Relaxed structures from a DFT study of InGaZnO4 (R3m) with Zr on 4% of the Ga sites (4.9×10²⁰ cm⁻³); crystal with Ga and Zn in separate layers, periodic array of neutral dopants, at the undoped r2SCAN lattice

They can include metastable forms, forms that only their symmetry keeps from distorting, and reference structures, such as a clean host or a free molecule. Many lattices were held, and may come from another functional.

A doped cell (24 Ga, 25 In, 100 O, 25 Zn and 1 Zr atoms), relaxed in r2SCAN on the undoped crystal's lattice:
175
Lattice="0 -9.557 -8.5883 8.2766 -4.7785 8.5883 -8.2766 -4.7785 8.5883" pbc="T T T"
Zr -1.655 -10.513 -6.086
Ga 1.721 -10.519 -6.052
O 0.071 -9.516 -6.072
Ga 0.027 -7.585 -6.052
O 1.645 -10.506 -4.103
O 0 -7.658 -4.103
O -1.655 -10.513 -4.019
In 4.967 -12.42 -3.058
In 0.005 -3.824 -3.058
In -4.971 -12.427 -3.036
In -1.655 -12.448 -2.959
In 1.66 -12.427 -3.036
In 3.32 -9.555 -3.037
In -3.331 -9.545 -2.959
In 0.021 -9.545 -2.959
In -1.655 -6.685 -3.036
In 1.662 -6.683 -3.037
O -3.324 -11.476 -1.959
O 0.013 -11.476 -1.959
O 3.314 -11.469 -1.983
O -1.655 -8.586 -1.959
O 1.675 -8.59 -1.967
O 0.001 -5.731 -1.983
Zn -3.317 -11.472 0.012
Zn 0.006 -11.472 0.012
Zn 3.307 -11.461 -0.017
Zn -1.655 -8.594 0.012
Zn 1.663 -8.597 0.002
Zn 0.005 -5.741 -0.017
O -1.655 -12.429 0.549
O -3.315 -9.555 0.549
O 0.004 -9.555 0.549
O -4.976 -12.43 0.559
O 1.666 -12.43 0.559
O 4.965 -12.427 0.565
O 3.317 -9.556 0.551
O -1.655 -6.678 0.559
O 1.659 -6.685 0.551
O -0.003 -3.822 0.565
Ga -3.296 -15.298 2.522
Ga -0.015 -15.298 2.522
Ga 3.245 -15.298 2.536
O -4.939 -14.331 2.513
O -1.655 -14.335 2.497
O 1.629 -14.331 2.513
O 4.895 -14.295 2.517
Ga -4.957 -12.419 2.528
Ga -1.655 -12.424 2.525
Ga 1.647 -12.419 2.528
Ga 4.939 -12.364 2.536
O -3.308 -11.467 2.498
O -0.003 -11.467 2.498
O 6.621 -11.466 2.51
O -6.604 -11.448 2.513
O 3.294 -11.448 2.513
Ga -3.311 -9.557 2.525
Ga 0 -9.557 2.525
Ga -6.619 -9.541 2.522
Ga 3.309 -9.541 2.522
Ga 6.621 -9.546 2.519
O -4.965 -8.602 2.497
O -1.655 -8.605 2.498
O 1.655 -8.602 2.497
O 4.967 -8.598 2.507
Ga -4.979 -6.7 2.522
Ga -1.655 -6.7 2.528
Ga 1.668 -6.7 2.522
Ga 4.969 -6.688 2.515
O -3.32 -5.759 2.513
O 0.009 -5.759 2.513
O 3.314 -5.735 2.507
Ga -3.349 -3.876 2.536
Ga 0.039 -3.876 2.536
Ga 3.32 -3.828 2.519
O -1.655 -2.949 2.517
O 1.658 -2.868 2.51
O -3.305 -15.291 4.475
O -0.006 -15.291 4.475
O 3.321 -15.285 4.485
O -4.966 -12.424 4.477
O -1.655 -12.426 4.474
O 1.656 -12.424 4.477
O 4.966 -12.436 4.485
O -6.618 -9.552 4.475
O -3.312 -9.556 4.474
O 0.001 -9.556 4.474
O 3.307 -9.552 4.475
O 6.621 -9.564 4.47
O -4.968 -6.695 4.475
O -1.655 -6.69 4.477
O 1.658 -6.695 4.475
O 4.965 -6.69 4.469
O -3.3 -3.817 4.485
O -0.011 -3.817 4.485
O 3.305 -3.82 4.47
In -0.001 -17.198 5.53
In -3.308 -11.467 5.549
In -0.003 -11.467 5.549
In -1.655 -8.604 5.549
In 4.961 -8.602 5.53
In -6.618 -5.738 5.53
In 3.307 -5.738 5.53
In 6.621 -5.734 5.527
In -1.655 -14.334 5.555
In 1.646 -14.334 5.551
In 3.304 -11.461 5.551
In -4.965 -8.602 5.555
In 1.654 -8.602 5.555
In -3.314 -5.743 5.551
In 0.003 -5.743 5.551
O -1.655 -16.254 6.608
O 1.652 -16.248 6.605
O -3.308 -13.378 6.608
O -0.002 -13.378 6.608
O 3.291 -13.368 6.621
O -4.963 -10.512 6.608
O -1.655 -10.513 6.606
O 1.653 -10.512 6.608
O 4.965 -10.509 6.605
O 6.621 -7.653 6.576
O -6.627 -7.642 6.608
O -3.31 -7.649 6.608
O 0 -7.649 6.608
O 3.317 -7.642 6.608
O -4.968 -4.781 6.605
O -1.655 -4.801 6.621
O 1.658 -4.781 6.605
O 4.96 -4.775 6.576
Zn 6.621 -7.712 8.509
Zn 4.909 -4.746 8.509
Zn -1.655 -16.245 8.571
Zn 1.659 -16.239 8.571
Zn -3.308 -13.377 8.574
Zn -0.002 -13.377 8.574
Zn 3.303 -13.376 8.59
Zn -4.963 -10.512 8.574
Zn -1.655 -10.513 8.572
Zn 1.652 -10.512 8.574
Zn 4.961 -10.52 8.571
Zn -6.619 -7.647 8.571
Zn -3.31 -7.649 8.574
Zn -0.001 -7.649 8.574
Zn 3.309 -7.647 8.571
Zn -4.957 -4.779 8.571
Zn -1.655 -4.787 8.59
Zn 1.647 -4.779 8.571
O 6.621 -5.734 9.016
O -1.655 -14.339 9.14
O 1.649 -14.335 9.139
O -3.31 -11.468 9.136
O -0.001 -11.468 9.136
O 3.307 -11.463 9.139
O -4.969 -8.6 9.14
O -1.655 -8.602 9.136
O 1.658 -8.6 9.14
O -3.313 -5.74 9.139
O 0.003 -5.74 9.139
O 0 -17.206 9.153
O 4.969 -8.6 9.153
O -6.624 -5.732 9.153
O 3.313 -5.732 9.153
O -0.001 -13.376 11.095
Ga -0.003 -11.466 11.104
O -1.655 -10.513 11.093
O 1.652 -10.514 11.095
Ga -1.655 -8.605 11.104
Ga 1.646 -8.607 11.107
O -3.308 -7.648 11.095
O -0.003 -7.648 11.095
O 3.308 -7.647 11.098
O 0.001 -11.469 13.057
O -1.655 -8.601 13.057
O 1.661 -8.598 13.058
O 0.006 -9.553 15.164
Zn 0.057 -9.524 17.097
